Relaxed structures: Be4Se3S

One point defect at a time was put into Be4Se3S: Be vacancy; S vacancy; O interstitial. The perfect cell has 64 atoms. Its lattice was held, and the atoms relaxed.

A neutral Be vacancy in Be4Se3S (P-43m), 64-atom cell, spin-polarized, relaxed in r2SCAN:
{"group": "R3m", "cell": {"a": 14.393, "c": 17.628}, "sites": [["Be", "3a", 0, 0, 0.5035], ["Be", "9b", 0.0002, 0.5001, 0.0038], ["Be", "9b", 0.0791, 0.1583, 0.1663], ["Be", "9b", 0.0813, 0.1626, 0.6652], ["Be", "9b", 0.1668, 0.3335, 0.8361], ["Be", "9b", 0.171, 0.0855, 0.8315], ["Be", "9b", 0.1712, 0.0856, 0.3326], ["Be", "18c", 0.0044, 0.2531, 0.4985], ["Be", "18c", 0.0057, 0.2504, 0.999], ["S", "3a", 0, 0, 0.1312], ["S", "3a", 0, 0, 0.6248], ["S", "9b", 0.0003, 0.5002, 0.1248], ["S", "9b", 0.1668, 0.3336, 0.9581], ["Se", "9b", 0.0834, 0.1669, 0.7909], ["Se", "9b", 0.0836, 0.1672, 0.2933], ["Se", "9b", 0.1669, 0.0835, 0.956], ["Se", "9b", 0.167, 0.0835, 0.4589], ["Se", "18c", 0.0002, 0.2492, 0.1251], ["Se", "18c", 0.0006, 0.2507, 0.6247]]}

A neutral Be vacancy in Be4Se3S (P-43m), 64-atom cell, spin-polarized, relaxed in PBE:
{"group": "R3m", "cell": {"a": 14.431, "c": 17.675}, "sites": [["Be", "3a", 0, 0, 0.5036], ["Be", "9b", 0.0002, 0.5001, 0.004], ["Be", "9b", 0.079, 0.1581, 0.1663], ["Be", "9b", 0.0812, 0.1623, 0.6653], ["Be", "9b", 0.1667, 0.3334, 0.8363], ["Be", "9b", 0.1716, 0.0858, 0.3324], ["Be", "9b", 0.1716, 0.0858, 0.832], ["Be", "18c", 0.0047, 0.2532, 0.4985], ["Be", "18c", 0.0053, 0.2499, 0.9986], ["S", "3a", 0, 0, 0.1313], ["S", "3a", 0, 0, 0.6249], ["S", "9b", 0.0005, 0.5002, 0.1247], ["S", "9b", 0.1667, 0.3334, 0.9581], ["Se", "9b", 0.0834, 0.1668, 0.7911], ["Se", "9b", 0.0836, 0.1673, 0.2932], ["Se", "9b", 0.1661, 0.083, 0.9563], ["Se", "9b", 0.167, 0.0835, 0.4588], ["Se", "18c", 0.0001, 0.2492, 0.125], ["Se", "18c", 0.0005, 0.2504, 0.6247]]}

A neutral S vacancy in Be4Se3S (P-43m), 64-atom cell, relaxed in r2SCAN:
{"group": "P-43m", "cell": {"a": 10.178}, "sites": [["Be", "4e", 0.1171, 0.1171, 0.8829], ["Be", "4e", 0.3783, 0.3783, 0.3783], ["Be", "12i", 0.1214, 0.1214, 0.3779], ["Be", "12i", 0.1214, 0.3775, 0.6225], ["S", "1b", 0.5, 0.5, 0.5], ["S", "3c", 0, 0.5, 0.5], ["S", "3d", 0, 0, 0.5], ["Se", "12i", 0, 0.2476, 0.2476], ["Se", "12i", 0.2497, 0.2497, 0.5]]}

A neutral S vacancy in Be4Se3S (P-43m), 64-atom cell, relaxed in PBE:
{"group": "P-43m", "cell": {"a": 10.204}, "sites": [["Be", "4e", 0.1167, 0.1167, 0.8833], ["Be", "4e", 0.3785, 0.3785, 0.3785], ["Be", "12i", 0.1212, 0.1212, 0.378], ["Be", "12i", 0.1213, 0.3776, 0.6224], ["S", "1b", 0.5, 0.5, 0.5], ["S", "3c", 0, 0.5, 0.5], ["S", "3d", 0, 0, 0.5], ["Se", "12i", 0, 0.2475, 0.7525], ["Se", "12i", 0.2497, 0.2497, 0.5]]}

A neutral O interstitial in Be4Se3S (P-43m), 64-atom cell, relaxed in r2SCAN:
65
Lattice="0 -10.1775 0 -10.1775 0 0 0 0 -10.1775" pbc="T T T"
Be -2.454 -2.454 -9.982
Be -0.23 -0.23 -10.029
Se -6.36 -8.897 -8.928
Se -1.306 -8.884 -8.863
Se -8.897 -6.36 -8.928
Se -3.82 -6.362 -8.929
Se -6.362 -3.82 -8.929
Se -8.884 -1.306 -8.863
Se -1.255 -3.882 -8.825
Se -3.882 -1.255 -8.825
Be -5.135 -7.59 -7.619
Be -0.027 -7.591 -7.616
Be -2.521 -5.16 -7.584
Be -7.59 -5.135 -7.619
Be -5.16 -2.521 -7.584
Be -0.01 -2.549 -7.563
Be -7.591 -0.027 -7.616
Be -2.549 -0.01 -7.563
Se -8.89 -8.89 -6.389
Se -3.848 -8.875 -6.35
S -6.359 -6.359 -6.367
S -1.269 -6.375 -6.381
Se -8.875 -3.848 -6.35
Se -3.836 -3.836 -6.372
S -6.375 -1.269 -6.381
S -1.276 -1.276 -6.374
Be -2.522 -7.559 -5.155
Be -0.022 -5.169 -5.151
Be -7.559 -2.522 -5.155
Be -2.521 -2.521 -5.161
Be -5.169 -0.022 -5.151
Be -0.025 -0.025 -5.18
Be -7.594 -7.594 -5.125
Be -5.127 -5.127 -5.115
Se -1.26 -8.849 -3.907
Se -1.273 -3.869 -3.896
Se -8.849 -1.26 -3.907
Se -3.869 -1.273 -3.896
Se -6.373 -8.899 -3.809
Se -8.899 -6.373 -3.809
Se -3.813 -6.346 -3.803
Se -6.346 -3.813 -3.803
Be -2.599 -10.121 -2.717
Be -10.121 -2.599 -2.717
Be -5.122 -7.595 -2.512
Be -0.013 -7.626 -2.49
Be -7.595 -5.122 -2.512
Be -2.493 -5.103 -2.501
Be -5.103 -2.493 -2.501
Be -7.626 -0.013 -2.49
S -1.076 -1.076 -1.878
Se -3.797 -8.932 -1.29
S -1.269 -6.365 -1.278
S -6.339 -6.339 -1.28
Se -8.932 -3.797 -1.29
S -6.365 -1.269 -1.278
Se -8.938 -8.938 -1.216
Se -3.721 -3.721 -1.246
O -1.365 -1.365 -0.252
Be -7.602 -7.602 -0.068
Be -5.083 -5.083 -0.059
Be -2.505 -7.602 -0.047
Be -0.046 -5.128 -0.038
Be -7.602 -2.505 -0.047
Be -5.128 -0.046 -0.038

A neutral O interstitial in Be4Se3S (P-43m), 64-atom cell, relaxed in PBE:
65
Lattice="0 -10.2044 0 -10.2044 0 0 0 0 -10.2044" pbc="T T T"
Be -0.23 -0.23 -10.062
Be -2.465 -2.465 -10.013
Se -6.376 -8.92 -8.952
Se -8.92 -6.376 -8.952
Se -3.831 -6.379 -8.951
Se -6.379 -3.831 -8.951
Se -1.31 -8.907 -8.886
Se -8.907 -1.31 -8.886
Se -1.259 -3.894 -8.848
Se -3.894 -1.259 -8.848
Be -5.149 -7.609 -7.636
Be -0.028 -7.609 -7.634
Be -2.527 -5.176 -7.602
Be -7.609 -5.149 -7.636
Be -0.012 -2.554 -7.582
Be -5.176 -2.527 -7.602
Be -7.609 -0.028 -7.634
Be -2.554 -0.012 -7.582
Se -8.913 -8.913 -6.406
Se -3.858 -8.9 -6.366
S -6.376 -6.376 -6.383
S -1.272 -6.391 -6.397
Se -8.9 -3.858 -6.366
Se -3.846 -3.846 -6.389
S -6.391 -1.272 -6.397
S -1.28 -1.28 -6.39
Be -2.529 -7.578 -5.17
Be -0.024 -5.184 -5.165
Be -7.578 -2.529 -5.17
Be -2.526 -2.526 -5.175
Be -5.184 -0.024 -5.165
Be -0.027 -0.027 -5.196
Be -7.613 -7.613 -5.14
Be -5.142 -5.142 -5.13
Se -1.261 -8.871 -3.918
Se -1.279 -3.88 -3.905
Se -8.871 -1.261 -3.918
Se -3.88 -1.279 -3.905
Se -6.39 -8.923 -3.818
Se -8.923 -6.39 -3.818
Se -3.823 -6.363 -3.813
Se -6.363 -3.823 -3.813
Be -2.604 -10.148 -2.728
Be -10.148 -2.604 -2.728
Be -5.136 -7.613 -2.517
Be -0.014 -7.644 -2.494
Be -7.613 -5.136 -2.517
Be -2.5 -5.12 -2.505
Be -5.12 -2.5 -2.505
Be -7.644 -0.014 -2.494
S -1.063 -1.063 -1.895
Se -3.807 -8.953 -1.295
S -6.356 -6.356 -1.283
S -1.272 -6.382 -1.281
Se -8.953 -3.807 -1.295
S -6.382 -1.272 -1.281
Se -8.961 -8.961 -1.215
Se -3.736 -3.736 -1.248
O -1.371 -1.371 -0.256
Be -7.619 -7.619 -0.069
Be -5.099 -5.099 -0.059
Be -2.51 -7.621 -0.047
Be -0.047 -5.142 -0.04
Be -7.621 -2.51 -0.047
Be -5.142 -0.047 -0.04
